Relaxed structures: FeGa4Al

In FeGa4Al, one Al atom in 4 was replaced by Ge, Cd or In. All runs used one cell of 24 atoms, in which the atoms and the lattice relaxed.

FeGa4Al (I4/mcm), spin-polarized, relaxed in HSE06 (doubtful):
{"group": "I4/mcm", "cell": {"a": 6.369, "c": 9.728}, "sites": [["Al", "4c", 0, 0, 0], ["Fe", "4a", 0, 0, 0.25], ["Ga", "16l", 0.1545, 0.3455, 0.3569]]}

Ge substituting for Al in FeGa4Al (I4/mcm), 1 in 4, spin-polarized, relaxed in PBEsol:
{"group": "P4/m", "cell": {"a": 6.26, "c": 9.382}, "sites": [["Al", "1b", 0, 0, 0.5], ["Al", "1c", 0.5, 0.5, 0], ["Al", "1d", 0.5, 0.5, 0.5], ["Fe", "2g", 0, 0, 0.2441], ["Fe", "2h", 0.5, 0.5, 0.2518], ["Ga", "8l", 0.158, 0.3396, 0.3566], ["Ga", "8l", 0.1583, 0.6482, 0.1454], ["Ge", "1a", 0, 0, 0]]}

Ge substituting for Al in FeGa4Al (I4/mcm), 1 in 4, spin-polarized, relaxed in HSE06 (doubtful):
{"group": "P4/m", "cell": {"a": 6.403, "c": 9.727}, "sites": [["Al", "1b", 0, 0, 0.5], ["Al", "1c", 0.5, 0.5, 0], ["Al", "1d", 0.5, 0.5, 0.5], ["Fe", "2g", 0, 0, 0.2475], ["Fe", "2h", 0.5, 0.5, 0.2489], ["Ga", "8l", 0.1519, 0.3412, 0.3584], ["Ga", "8l", 0.1579, 0.6437, 0.145], ["Ge", "1a", 0, 0, 0]]}

Cd substituting for Al in FeGa4Al (I4/mcm), 1 in 4, spin-polarized, relaxed in PBEsol:
{"group": "P4/m", "cell": {"a": 6.203, "c": 9.732}, "sites": [["Al", "1b", 0, 0, 0.5], ["Al", "1c", 0.5, 0.5, 0], ["Al", "1d", 0.5, 0.5, 0.5], ["Cd", "1a", 0, 0, 0], ["Fe", "2g", 0, 0, 0.2627], ["Fe", "2h", 0.5, 0.5, 0.2467], ["Ga", "8l", 0.1538, 0.6528, 0.1536], ["Ga", "8l", 0.1604, 0.3431, 0.3609]]}

Cd substituting for Al in FeGa4Al (I4/mcm), 1 in 4, spin-polarized, relaxed in HSE06 (doubtful):
{"group": "P4/m", "cell": {"a": 6.413, "c": 9.927}, "sites": [["Al", "1b", 0, 0, 0.5], ["Al", "1c", 0.5, 0.5, 0], ["Al", "1d", 0.5, 0.5, 0.5], ["Cd", "1a", 0, 0, 0], ["Fe", "2g", 0, 0, 0.262], ["Fe", "2h", 0.5, 0.5, 0.2485], ["Ga", "8l", 0.1532, 0.3412, 0.3596], ["Ga", "8l", 0.1575, 0.6408, 0.1481]]}

In substituting for Al in FeGa4Al (I4/mcm), 1 in 4, spin-polarized, relaxed in PBEsol:
{"group": "P4/m", "cell": {"a": 6.24, "c": 9.662}, "sites": [["Al", "1b", 0, 0, 0.5], ["Al", "1c", 0.5, 0.5, 0], ["Al", "1d", 0.5, 0.5, 0.5], ["Fe", "2g", 0, 0, 0.2596], ["Fe", "2h", 0.5, 0.5, 0.2481], ["Ga", "8l", 0.1541, 0.6464, 0.1568], ["Ga", "8l", 0.1611, 0.3396, 0.3618], ["In", "1a", 0, 0, 0]]}

In substituting for Al in FeGa4Al (I4/mcm), 1 in 4, spin-polarized, relaxed in HSE06 (doubtful):
{"group": "P4/m", "cell": {"a": 6.413, "c": 9.938}, "sites": [["Al", "1b", 0, 0, 0.5], ["Al", "1c", 0.5, 0.5, 0], ["Al", "1d", 0.5, 0.5, 0.5], ["Fe", "2g", 0, 0, 0.2602], ["Fe", "2h", 0.5, 0.5, 0.2491], ["Ga", "8l", 0.1538, 0.3406, 0.3606], ["Ga", "8l", 0.1581, 0.6372, 0.1496], ["In", "1a", 0, 0, 0]]}
